Relaxed structures: Cd2HgZn2S5

One point defect at a time was put into Cd2HgZn2S5: Zn vacancy (site 1 of 2); Zn vacancy (site 2 of 2). The perfect cell has 30 atoms. Its lattice was held, and the atoms relaxed.

Cd2HgZn2S5 (Cm), relaxed in r2SCAN+rVV10:
{"group": "Cm", "cell": {"a": 13.216, "b": 3.974, "c": 9.848, "beta": 118.84}, "sites": [["Cd", "2a", 0.2906, 0.5, 0.1847], ["Cd", "2a", 0.4101, 0, 0.6175], ["Hg", "2a", 0.1013, 0.5, 0.4036], ["S", "2a", 0.1181, 0.5, 0.671], ["S", "2a", 0.1793, 0, 0.0244], ["S", "2a", 0.309, 0.5, 0.4511], ["S", "2a", 0.3985, 0, 0.8666], ["S", "2a", 0.496, 0.5, 0.2317], ["Zn", "2a", 0.2042, 0, 0.805], ["Zn", "2a", 0.4931, 0.5, 0.9944]]}

A neutral Zn vacancy (site 1 of 2) in Cd2HgZn2S5 (Cm), 30-atom cell, spin-polarized, relaxed in r2SCAN:
29
Lattice="6.6405 -5.9923 0.0206 6.6405 5.9923 0.0206 -4.803 0 8.6435" pbc="T T T"
Zn 6.72 -1.993 0.068
Zn 6.72 1.993 0.068
S 7.377 -3.914 1.155
S 7.327 0 1.191
S 7.377 3.914 1.155
Zn 2.974 -2.021 1.678
Zn 9.635 0 1.672
Zn 2.974 2.021 1.678
S 3.484 0 2.845
S 3.504 -4.01 2.884
S 3.504 4.01 2.884
Cd 6.041 -3.992 3.259
Cd 6.041 3.992 3.259
Cd 5.986 0 3.368
S -0.134 0 4.739
S 6.561 -2.014 4.784
S 6.561 2.014 4.784
Hg 2.467 -4.118 5.216
Hg 2.382 0 5.152
Hg 2.467 4.118 5.216
S 3 -1.996 6.623
S 3 1.996 6.623
S -3.723 0 6.776
Cd 5.513 -1.935 7.113
Cd -1.222 0 7.051
Cd 5.513 1.935 7.113
S -0.429 -1.992 8.423
S -0.429 1.992 8.423
S 6.233 0 8.501

A neutral Zn vacancy (site 1 of 2) in Cd2HgZn2S5 (Cm), 30-atom cell, spin-polarized, relaxed in PBEsol:
29
Lattice="6.5945 -5.9509 0.019 6.5945 5.9509 0.019 -4.7715 0 8.5612" pbc="T T T"
Zn 6.674 -1.987 0.074
Zn 6.674 1.987 0.074
S 7.313 -3.924 1.121
S 7.313 3.924 1.121
S 7.279 0 1.18
Zn 9.579 0 1.648
Zn 2.943 -2.013 1.665
Zn 2.943 2.013 1.665
S 3.464 0 2.82
S 3.486 -3.984 2.863
S 3.486 3.984 2.863
Cd 6.005 -3.962 3.222
Cd 6.005 3.962 3.222
Cd 5.945 0 3.335
S 6.523 -2 4.736
S -0.132 0 4.693
S 6.523 2 4.736
Hg 2.362 0 5.103
Hg 2.449 -4.096 5.173
Hg 2.449 4.096 5.173
S 2.979 -1.984 6.554
S 2.979 1.984 6.554
S -3.714 0 6.744
Cd 5.468 -1.918 7.041
Cd -1.227 0 6.978
Cd 5.468 1.918 7.041
S -0.432 -1.979 8.336
S -0.432 1.979 8.336
S 6.215 0 8.409

A neutral Zn vacancy (site 1 of 2) in Cd2HgZn2S5 (Cm), 30-atom cell, spin-polarized, relaxed in r2SCAN+rVV10:
29
Lattice="6.6079 -5.961 0.0213 6.6079 5.961 0.0213 -4.7784 0 8.6111" pbc="T T T"
Zn 6.692 -1.991 0.069
Zn 6.692 1.991 0.069
S 7.332 -3.931 1.126
S 7.332 3.931 1.126
S 7.298 0 1.183
Zn 2.951 -2.009 1.673
Zn 9.597 0 1.664
Zn 2.951 2.009 1.673
S 3.466 0 2.839
S 3.482 -3.986 2.877
S 3.482 3.986 2.877
Cd 6.015 -3.972 3.232
Cd 6.015 3.972 3.232
Cd 5.961 0 3.354
S -0.152 0 4.726
S 6.534 -2.009 4.765
S 6.534 2.009 4.765
Hg 2.355 0 5.131
Hg 2.466 -4.109 5.204
Hg 2.466 4.109 5.204
S 2.991 -1.984 6.598
S 2.991 1.984 6.598
S -3.734 0 6.794
Cd -1.233 0 7.032
Cd 5.495 -1.916 7.088
Cd 5.495 1.916 7.088
S -0.425 -1.983 8.394
S -0.425 1.983 8.394
S 6.243 0 8.481

A neutral Zn vacancy (site 2 of 2) in Cd2HgZn2S5 (Cm), 30-atom cell, spin-polarized, relaxed in r2SCAN:
29
Lattice="6.6405 -5.9923 0.0206 6.6405 5.9923 0.0206 -4.803 0 8.6435" pbc="T T T"
Zn 6.664 -1.997 0.03
Zn 0.058 -0.038 0.086
Zn 6.698 2.035 0.107
S 7.345 -3.989 1.165
S 7.345 -0.006 1.165
S 7.326 3.995 1.189
Zn 9.634 -0.008 1.742
Zn 2.994 2.005 1.721
S 3.492 -4.043 2.83
S 3.492 0.048 2.83
S 3.497 3.995 2.892
Cd 5.957 -4.016 3.314
Cd 5.957 0.021 3.314
Cd 6.034 3.995 3.328
S 6.546 -1.997 4.744
S -0.084 0.001 4.783
S 6.556 1.996 4.803
Hg 2.485 -4.018 5.08
Hg 2.485 0.023 5.08
Hg 2.425 3.995 5.206
S 2.986 -1.997 6.614
S -3.633 0.009 6.653
S 3.008 1.988 6.673
Cd 5.491 -1.997 7.047
Cd -1.114 -0.071 7.112
Cd 5.526 2.068 7.133
S -0.446 2.007 8.431
S -0.422 -1.997 8.524
S 6.195 -0.009 8.452

A neutral Zn vacancy (site 2 of 2) in Cd2HgZn2S5 (Cm), 30-atom cell, spin-polarized, relaxed in PBEsol (doubtful):
29
Lattice="6.5945 -5.9509 0.019 6.5945 5.9509 0.019 -4.7715 0 8.5612" pbc="T T T"
Zn 6.61 -1.984 0.026
Zn 0.058 -0.049 0.091
Zn 6.652 2.032 0.11
S 7.291 -3.964 1.158
S 7.291 -0.004 1.158
S 7.318 3.967 1.185
Zn 9.573 0.002 1.732
Zn 2.979 1.982 1.713
S 3.461 -3.981 2.787
S 3.461 0.013 2.787
S 3.48 3.967 2.867
Cd 5.902 -3.991 3.285
Cd 5.902 0.024 3.285
Cd 5.995 3.967 3.28
S 6.505 -1.984 4.695
S -0.081 -0.003 4.733
S 6.513 1.986 4.752
Hg 2.462 -3.997 5.029
Hg 2.462 0.03 5.029
Hg 2.405 3.967 5.159
S 2.961 -1.984 6.54
S -3.602 0.01 6.584
S 2.992 1.974 6.603
Cd 5.442 -1.984 6.975
Cd -1.104 -0.081 7.043
Cd 5.491 2.065 7.062
S -0.446 1.991 8.342
S 6.148 -0.007 8.361
S -0.441 -1.984 8.473

A neutral Zn vacancy (site 2 of 2) in Cd2HgZn2S5 (Cm), 30-atom cell, spin-polarized, relaxed in r2SCAN+rVV10:
29
Lattice="6.6079 -5.961 0.0213 6.6079 5.961 0.0213 -4.7784 0 8.6111" pbc="T T T"
Zn 6.625 -1.987 0.036
Zn 0.067 -0.043 0.091
Zn 6.675 2.03 0.113
S 7.311 -3.968 1.166
S 7.311 -0.006 1.166
S 7.34 3.974 1.188
Zn 9.593 0.002 1.745
Zn 2.985 1.985 1.723
S 3.455 -3.978 2.793
S 3.455 0.004 2.793
S 3.488 3.974 2.882
Cd 5.91 -3.992 3.299
Cd 5.91 0.018 3.299
Cd 6.019 3.974 3.303
S 6.513 -1.987 4.731
S -0.091 0.004 4.765
S 6.517 1.983 4.786
Hg 2.475 -4 5.048
Hg 2.475 0.027 5.048
Hg 2.418 3.974 5.187
S 2.958 -1.987 6.589
S -3.612 0.016 6.626
S 2.996 1.971 6.647
Cd 5.454 -1.987 7.023
Cd -1.103 -0.075 7.092
Cd 5.505 2.062 7.113
S 6.172 -0.012 8.426
S -0.436 1.999 8.405
S -0.436 -1.987 8.527
